Relaxed structures: BN

One point defect at a time was put into strained BN: N vacancy (site 1 of 2); N vacancy (site 2 of 2); B interstitial. The perfect cell has 36 atoms. Its lattice was held, and the atoms relaxed.

BN (P-6m2), under -3% of biaxial strain in the (0001) plane, relaxed in rev-vdW-DF2 (VASP):
{"group": "P-6m2", "cell": {"a": 2.435, "c": 6.464}, "sites": [["B", "1b", 0, 0, 0.5], ["B", "1c", "1/3", "2/3", 0], ["N", "1d", "1/3", "2/3", 0.5], ["N", "1e", "2/3", "1/3", 0]]}

A neutral N vacancy (site 1 of 2) in BN (P-6m2), under -3% of biaxial strain in the (0001) plane, 36-atom cell, spin-polarized, relaxed in rev-vdW-DF2 (VASP):
{"group": "R3m", "cell": {"a": 7.306, "c": 19.391}, "sites": [["B", "3a", 0, 0, 0.0561], ["B", "3a", 0, 0, 0.3888], ["B", "3a", 0, 0, 0.7219], ["B", "9b", 0.0995, 0.1989, 0.2222], ["B", "9b", 0.1103, 0.5552, 0.2223], ["B", "9b", 0.111, 0.2219, 0.8887], ["B", "18c", 0, 0.3334, 0.7222], ["N", "3a", 0, 0, 0.5558], ["N", "3a", 0, 0, 0.8886], ["N", "9b", 0.2222, 0.4443, 0.722], ["N", "9b", 0.2222, 0.4443, 0.0561], ["N", "9b", 0.2222, 0.1111, 0.722], ["N", "18c", 0.0069, 0.3398, 0.8889]]}

A neutral N vacancy (site 2 of 2) in BN (P-6m2), under -3% of biaxial strain in the (0001) plane, 36-atom cell, spin-polarized, relaxed in rev-vdW-DF2 (VASP):
{"group": "R3m", "cell": {"a": 7.306, "c": 19.391}, "sites": [["B", "9b", 0.0992, 0.1984, 0.2779], ["B", "9b", 0.1103, 0.5552, 0.2779], ["B", "9b", 0.111, 0.222, 0.9442], ["B", "9b", 0.2222, 0.1111, 0.1096], ["B", "9b", 0.2222, 0.4444, 0.445], ["B", "9b", 0.2222, 0.1111, 0.4454], ["N", "3a", 0, 0, 0.6115], ["N", "3a", 0, 0, 0.9439], ["N", "9b", 0.111, 0.5555, 0.7756], ["N", "9b", 0.111, 0.5555, 0.1134], ["N", "9b", 0.1111, 0.5556, 0.4444], ["N", "18c", 0.0069, 0.3398, 0.9444]]}

A neutral B interstitial in BN (P-6m2), under -3% of biaxial strain in the (0001) plane, 36-atom cell, spin-polarized, relaxed in rev-vdW-DF2 (VASP):
37
Lattice="-3.6529 -6.327 0 3.6529 -6.327 0 0 4.218 6.4636" pbc="T T T"
N 0.612 -11.197 0.1
N 3.038 -6.976 0.078
B -1.836 -4.174 0.075
N -1.827 -6.994 0.181
N 0.601 -7.005 0.229
B -3.046 -6.271 0.159
B -0.613 -6.28 0.236
B 1.821 -6.275 0.239
B 0.611 -4.174 0.177
N -0.616 -4.87 0.253
N 1.82 -4.869 0.294
B 0.674 -4.948 3.118
N 0.635 -3.55 3.059
N -1.824 -3.547 3.136
B -0.599 -2.861 3.14
N 0.61 0.633 3.096
N -0.566 -5.65 3.211
B -1.844 -4.959 3.203
B 3.062 -4.973 3.164
N -0.605 -1.464 3.227
B 0.621 -0.768 3.247
B 0.62 -9.168 3.343
N 1.847 -5.682 3.271
N 3.06 -3.562 3.251
B 1.846 -2.844 3.269
B 1.831 -7.093 3.381
N 1.826 -1.46 3.463
N 0.632 -7.789 3.62
B -0.61 -7.069 3.761
B -0.886 -5.611 4.715
N -0.613 -4.829 6.006
B -0.642 -6.402 6.169
N 1.825 -4.873 6.368
B 0.628 -4.151 6.355
B -1.849 -4.15 6.383
N 0.608 1.45 6.436
B -0.611 2.165 6.455
